Relaxed structures: Sb2S3

In Sb2S3, a fraction x of the Sb atoms was replaced by Bi. Every composition used one cell of 20 atoms with 8 of these sites, and the atoms and the lattice relaxed.

Sb2S3 (Pnma), relaxed in HSE06+D3 (VASP):
{"group": "Pnma", "cell": {"a": 11.546, "b": 3.811, "c": 11.192}, "sites": [["S", "4c", 0.048, 0.25, 0.6223], ["S", "4c", 0.1247, 0.75, 0.0611], ["S", "4c", 0.2032, 0.25, 0.3115], ["Sb", "4c", 0.032, 0.25, 0.1744], ["Sb", "4c", 0.1457, 0.75, 0.4662]]}

BiSb7S12 (Pm), relaxed in rev-vdW-DF2 (VASP):
{"group": "Pm", "cell": {"a": 11.054, "b": 3.888, "c": 11.309, "beta": 90.29}, "sites": [["Bi", "1a", 0.8294, 0, 0.0117], ["S", "1a", 0.0619, 0, 0.8735], ["S", "1a", 0.1262, 0, 0.5505], ["S", "1a", 0.3718, 0, 0.0502], ["S", "1a", 0.4401, 0, 0.3777], ["S", "1a", 0.6926, 0, 0.2115], ["S", "1a", 0.8086, 0, 0.71], ["S", "1b", 0.1925, 0.5, 0.2914], ["S", "1b", 0.3042, 0.5, 0.7896], ["S", "1b", 0.5594, 0.5, 0.626], ["S", "1b", 0.6241, 0.5, 0.9503], ["S", "1b", 0.8729, 0.5, 0.4494], ["S", "1b", 0.9474, 0.5, 0.1246], ["Sb", "1a", 0.0334, 0, 0.3467], ["Sb", "1a", 0.4602, 0, 0.8468], ["Sb", "1a", 0.6713, 0, 0.5227], ["Sb", "1b", 0.174, 0.5, 0.981], ["Sb", "1b", 0.3256, 0.5, 0.4791], ["Sb", "1b", 0.5376, 0.5, 0.1557], ["Sb", "1b", 0.9668, 0.5, 0.6517]]}

BiSb7S12 (Pm), relaxed in r2SCAN+D3(BJ) (VASP):
{"group": "Pm", "cell": {"a": 11.141, "b": 3.857, "c": 11.413, "beta": 90.36}, "sites": [["Bi", "1a", 0.8298, 0, 0.0161], ["S", "1a", 0.0627, 0, 0.8751], ["S", "1a", 0.1229, 0, 0.5501], ["S", "1a", 0.3743, 0, 0.049], ["S", "1a", 0.4383, 0, 0.3786], ["S", "1a", 0.6901, 0, 0.2063], ["S", "1a", 0.8112, 0, 0.7058], ["S", "1b", 0.1899, 0.5, 0.2961], ["S", "1b", 0.3058, 0.5, 0.794], ["S", "1b", 0.5613, 0.5, 0.6255], ["S", "1b", 0.6212, 0.5, 0.9506], ["S", "1b", 0.8763, 0.5, 0.4502], ["S", "1b", 0.9461, 0.5, 0.123], ["Sb", "1a", 0.0331, 0, 0.3512], ["Sb", "1a", 0.4598, 0, 0.851], ["Sb", "1a", 0.672, 0, 0.5289], ["Sb", "1b", 0.174, 0.5, 0.9761], ["Sb", "1b", 0.3259, 0.5, 0.4738], ["Sb", "1b", 0.5378, 0.5, 0.151], ["Sb", "1b", 0.9676, 0.5, 0.6476]]}

Bi5Sb3S12 (Pm), relaxed in HSE06+D3 (VASP):
{"group": "Pm", "cell": {"a": 11.116, "b": 3.913, "c": 11.457, "beta": 90.35}, "sites": [["Bi", "1a", 0.8234, 0, 0.017], ["Bi", "1b", 0.1701, 0.5, 0.9809], ["Bi", "1b", 0.3284, 0.5, 0.4773], ["Bi", "1b", 0.536, 0.5, 0.158], ["Bi", "1b", 0.9696, 0.5, 0.6539], ["S", "1a", 0.0558, 0, 0.8724], ["S", "1a", 0.1277, 0, 0.5453], ["S", "1a", 0.3704, 0, 0.0453], ["S", "1a", 0.4456, 0, 0.376], ["S", "1a", 0.6943, 0, 0.2104], ["S", "1a", 0.8079, 0, 0.7091], ["S", "1b", 0.1836, 0.5, 0.2936], ["S", "1b", 0.3122, 0.5, 0.792], ["S", "1b", 0.565, 0.5, 0.6215], ["S", "1b", 0.6213, 0.5, 0.95], ["S", "1b", 0.8766, 0.5, 0.449], ["S", "1b", 0.9428, 0.5, 0.1195], ["Sb", "1a", 0.031, 0, 0.3502], ["Sb", "1a", 0.4611, 0, 0.85], ["Sb", "1a", 0.6772, 0, 0.5287]]}

Bi5Sb3S12 (Pm), relaxed in rev-vdW-DF2 (VASP):
{"group": "Pm", "cell": {"a": 11.062, "b": 3.956, "c": 11.284, "beta": 90.3}, "sites": [["Bi", "1a", 0.8229, 0, 0.0081], ["Bi", "1b", 0.169, 0.5, 0.9923], ["Bi", "1b", 0.3297, 0.5, 0.489], ["Bi", "1b", 0.5361, 0.5, 0.1634], ["Bi", "1b", 0.9685, 0.5, 0.6595], ["S", "1a", 0.056, 0, 0.8731], ["S", "1a", 0.1299, 0, 0.547], ["S", "1a", 0.3692, 0, 0.0474], ["S", "1a", 0.447, 0, 0.3769], ["S", "1a", 0.698, 0, 0.2154], ["S", "1a", 0.8039, 0, 0.7131], ["S", "1b", 0.1894, 0.5, 0.2878], ["S", "1b", 0.3074, 0.5, 0.7858], ["S", "1b", 0.5645, 0.5, 0.6221], ["S", "1b", 0.624, 0.5, 0.947], ["S", "1b", 0.8735, 0.5, 0.4459], ["S", "1b", 0.9419, 0.5, 0.1219], ["Sb", "1a", 0.0326, 0, 0.3432], ["Sb", "1a", 0.4603, 0, 0.8431], ["Sb", "1a", 0.6763, 0, 0.5181]]}

Bi5Sb3S12 (Pm), relaxed in r2SCAN+D3(BJ) (VASP):
{"group": "Pm", "cell": {"a": 11.1, "b": 3.932, "c": 11.371, "beta": 90.35}, "sites": [["Bi", "1a", 0.8232, 0, 0.0122], ["Bi", "1b", 0.1688, 0.5, 0.9866], ["Bi", "1b", 0.3293, 0.5, 0.4828], ["Bi", "1b", 0.5364, 0.5, 0.1602], ["Bi", "1b", 0.9691, 0.5, 0.6561], ["S", "1a", 0.0562, 0, 0.8733], ["S", "1a", 0.1287, 0, 0.5465], ["S", "1a", 0.3698, 0, 0.0465], ["S", "1a", 0.4462, 0, 0.3774], ["S", "1a", 0.6962, 0, 0.2117], ["S", "1a", 0.806, 0, 0.7102], ["S", "1b", 0.187, 0.5, 0.2917], ["S", "1b", 0.3094, 0.5, 0.7899], ["S", "1b", 0.5654, 0.5, 0.6211], ["S", "1b", 0.6217, 0.5, 0.9483], ["S", "1b", 0.8767, 0.5, 0.4471], ["S", "1b", 0.9418, 0.5, 0.1193], ["Sb", "1a", 0.0323, 0, 0.3477], ["Sb", "1a", 0.4596, 0, 0.8475], ["Sb", "1a", 0.6762, 0, 0.5241]]}

Bi7SbS12 (Pm), relaxed in rev-vdW-DF2 (VASP):
{"group": "Pm", "cell": {"a": 11.071, "b": 3.988, "c": 11.269, "beta": 90.4}, "sites": [["Bi", "1a", 0.0306, 0, 0.336], ["Bi", "1a", 0.6713, 0, 0.5103], ["Bi", "1a", 0.8224, 0, 0.004], ["Bi", "1b", 0.1711, 0.5, 0.9961], ["Bi", "1b", 0.3271, 0.5, 0.4903], ["Bi", "1b", 0.5364, 0.5, 0.1636], ["Bi", "1b", 0.9694, 0.5, 0.6628], ["S", "1a", 0.0585, 0, 0.8776], ["S", "1a", 0.1323, 0, 0.5497], ["S", "1a", 0.3721, 0, 0.0484], ["S", "1a", 0.4435, 0, 0.3747], ["S", "1a", 0.6985, 0, 0.2156], ["S", "1a", 0.8075, 0, 0.7169], ["S", "1b", 0.1944, 0.5, 0.2818], ["S", "1b", 0.3079, 0.5, 0.7885], ["S", "1b", 0.5575, 0.5, 0.6241], ["S", "1b", 0.6265, 0.5, 0.9474], ["S", "1b", 0.8716, 0.5, 0.4489], ["S", "1b", 0.9415, 0.5, 0.1206], ["Sb", "1a", 0.46, 0, 0.8425]]}
